Relaxed structures: LiBeN

In LiBeN, every Be atom was replaced by Mg, Zn or Cd. Each began in the structure of LiBeN, and the atoms and the lattice relaxed within its symmetry.

LiBeN (P21/c), relaxed in PBEsol (VASP):
{"group": "P2_1/c", "cell": {"a": 4.516, "b": 4.714, "c": 5.792, "beta": 125.29}, "sites": [["Be", "4e", 0.0836, 0.1064, 0.8937], ["Li", "4e", 0.3236, 0.5447, 0.0887], ["N", "4e", 0.1527, 0.1969, 0.1996]]}

LiMgN (P42/mmc), relaxed in PBEsol (VASP):
{"group": "P4_2/mmc", "cell": {"a": 3.487, "c": 5.081}, "sites": [["Li", "2f", 0.5, 0.5, 0.25], ["Mg", "2e", 0, 0, 0.25], ["N", "2d", 0, 0.5, 0.5]]}
